Relaxed structures: LaYAl2O6

One point defect at a time was put into LaYAl2O6: Y-on-Al antisite; Y vacancy; Al-on-La antisite. The perfect cell has 40 atoms. Its lattice was held, and the atoms relaxed.

A neutral Y-on-Al antisite in LaYAl2O6 (R32), 40-atom cell, relaxed in PBE (VASP):
{"group": "R3", "cell": {"a": 10.725, "c": 13.0}, "sites": [["Al", "3a", 0, 0, 0.2517], ["Al", "9b", 0.1667, 0.8332, 0.0827], ["Al", "9b", 0.1667, 0.8327, 0.5834], ["La", "3a", 0, 0, 0.0027], ["La", "9b", 0.0103, 0.5014, 0.0016], ["O", "9b", 0.0107, 0.7174, 0.4862], ["O", "9b", 0.014, 0.7849, 0.9871], ["O", "9b", 0.0446, 0.8711, 0.6542], ["O", "9b", 0.068, 0.3836, 0.6861], ["O", "9b", 0.0693, 0.1662, 0.167], ["O", "9b", 0.1276, 0.4496, 0.1735], ["O", "9b", 0.1703, 0.0958, 0.3288], ["O", "9b", 0.1815, 0.4833, 0.508], ["Y", "3a", 0, 0, 0.5114], ["Y", "3a", 0, 0, 0.7566], ["Y", "9b", 0.1729, 0.8191, 0.8339]]}

A neutral Al-on-La antisite in LaYAl2O6 (R32), 40-atom cell, relaxed in PBE (VASP):
{"group": "R32", "cell": {"a": 10.725, "c": 13.0}, "sites": [["Al", "3a", 0, 0, 0], ["Al", "6c", 0, 0, 0.2495], ["Al", "18f", 0.0092, 0.5024, 0.7508], ["La", "9d", 0, 0.4975, 0], ["O", "9d", 0, 0.2804, 0], ["O", "9d", 0, 0.8223, 0], ["O", "9e", 0, 0.2142, 0.5], ["O", "9e", 0, 0.7027, 0.5], ["O", "18f", 0.0448, 0.1675, 0.1722], ["O", "18f", 0.0568, 0.8844, 0.6642], ["Y", "3b", 0, 0, 0.5], ["Y", "9e", 0, 0.4941, 0.5]]}
